Relaxed structures: Li4H3O3Br

In Li4H3O3Br, a fraction x of the Br atoms was replaced by Cl. Every composition used one cell of 22 atoms with 2 of these sites, and the atoms and the lattice relaxed.

Li4H3O3Br (P21/m), relaxed in PBEsol (SIESTA):
{"group": "P2_1/m", "cell": {"a": 5.389, "b": 7.493, "c": 6.439, "beta": 91.62}, "sites": [["Br", "2e", 0.1307, 0.25, 0.3361], ["H", "2e", 0.156, 0.75, 0.3772], ["H", "4f", 0.1889, 0.5365, 0.7744], ["Li", "2e", 0.0624, 0.25, 0.9196], ["Li", "2e", 0.3991, 0.25, 0.6775], ["Li", "4f", 0.3472, 0.5179, 0.1408], ["O", "2e", 0.2476, 0.75, 0.2455], ["O", "4f", 0.2887, 0.0532, 0.8532]]}

Li8H6O6BrCl (Pm), relaxed in PBEsol (SIESTA):
{"group": "Pm", "cell": {"a": 5.357, "b": 7.404, "c": 6.306, "beta": 91.66}, "sites": [["Br", "1a", 0.1313, 0, 0.3352], ["Cl", "1b", 0.86, 0.5, 0.674], ["H", "1a", 0.8426, 0, 0.6152], ["H", "1b", 0.1526, 0.5, 0.3891], ["H", "2c", 0.1826, 0.2902, 0.7676], ["H", "2c", 0.8141, 0.2102, 0.2254], ["Li", "1a", 0.0601, 0, 0.9179], ["Li", "1a", 0.3988, 0, 0.6761], ["Li", "1b", 0.6101, 0.5, 0.3369], ["Li", "1b", 0.9417, 0.5, 0.0781], ["Li", "2c", 0.3505, 0.2696, 0.143], ["Li", "2c", 0.6542, 0.2392, 0.8515], ["O", "1a", 0.7507, 0, 0.7498], ["O", "1b", 0.2498, 0.5, 0.2577], ["O", "2c", 0.2859, 0.2018, 0.8489], ["O", "2c", 0.7138, 0.3031, 0.1486]]}

Li4H3O3Cl (P21/m), relaxed in PBE (VASP):
{"group": "P2_1/m", "cell": {"a": 5.409, "b": 7.435, "c": 6.262, "beta": 94.27}, "sites": [["Cl", "2e", 0.1703, 0.25, 0.3173], ["H", "2e", 0.1708, 0.75, 0.3848], ["H", "4f", 0.1838, 0.5385, 0.7647], ["Li", "2e", 0.0709, 0.25, 0.9171], ["Li", "2e", 0.389, 0.25, 0.6687], ["Li", "4f", 0.3531, 0.5167, 0.1424], ["O", "2e", 0.252, 0.75, 0.2509], ["O", "4f", 0.2859, 0.0506, 0.8439]]}

Li4H3O3Cl (P21/m), relaxed in PBEsol (SIESTA):
{"group": "P2_1/m", "cell": {"a": 5.319, "b": 7.306, "c": 6.162, "beta": 91.62}, "sites": [["Cl", "2e", 0.1398, 0.25, 0.3255], ["H", "2e", 0.153, 0.75, 0.3985], ["H", "4f", 0.1794, 0.5437, 0.7665], ["Li", "2e", 0.0552, 0.25, 0.9199], ["Li", "2e", 0.3898, 0.25, 0.6606], ["Li", "4f", 0.3489, 0.5125, 0.1511], ["O", "2e", 0.2513, 0.75, 0.2641], ["O", "4f", 0.2833, 0.0477, 0.8467]]}
